Trigonal Li8TaO6 from first principles

Li8TaO6 was derived from Li8NbO6 (P-1) by replacing Nb by Ta.

The geometry is from PBE (VASP, 520 eV cutoff) under symmetry constraints. Values from the machine-learned potential PET-OMat-S follow a separate relaxation.

Computing times, on virtual CPUs of a shared server
Method | k-points | One run
PBE (VASP) | 8×8×8 | 2.5 min on 2 CPUs
r2SCAN (VASP) | 8×8×8 | 6 min on 2 CPUs
PET-OMat-S | n/a | under 1 s on 1 CPU
One run is the wall time to compute the 15-atom cell from scratch, at fixed geometry with those k-points, plus any analysis of its bands, orbitals and charges, which differs between methods.

The density of states is a broadened average over interpolated bands, and can be 20% or more from the value at the Fermi level itself. The orbitals' densities at the program's own Fermi level add up to more than the PBE density of states. Two such values in three are over 10% too low, and some by half.

Formation energy (eV/atom): PBE gives −2.032
Volume per atom (Å³): PBE gives 8.86, PET-OMat-S gives 8.86
Bulk modulus (GPa): PET-OMat-S gives 101
Density of states within 0.4 eV of E_F (states/eV per atom): PBE gives 0.29

It has no band gap in PBE, and the states at the Fermi level are mainly Ta d.

At 0 K, PET-OMat-S finds no imaginary vibration in a supercell of 60 atoms.

The crystal is trigonal (R-3). Its primitive cell in POSCAR format:
Li8TaO6
1.0
5.4501 -0.0083 -0.0472
-2.7179 4.7243 0.0152
-2.6827 -1.5601 5.1895
Li O Ta
8 6 1
Direct
0.8668 0.7629 0.3595
0.4033 0.896 0.6405
0.7444 0.5073 0.6405
0.3151 0.6576 0.9727
0.6849 0.3424 0.0273
0.2556 0.4927 0.3595
0.5967 0.104 0.3595
0.1332 0.2371 0.6405
0.1433 0.9107 0.759
0.1517 0.7674 0.241
0.4735 0.3842 0.241
0.5265 0.6158 0.759
0.8483 0.2326 0.759
0.8567 0.0893 0.241
0 0 0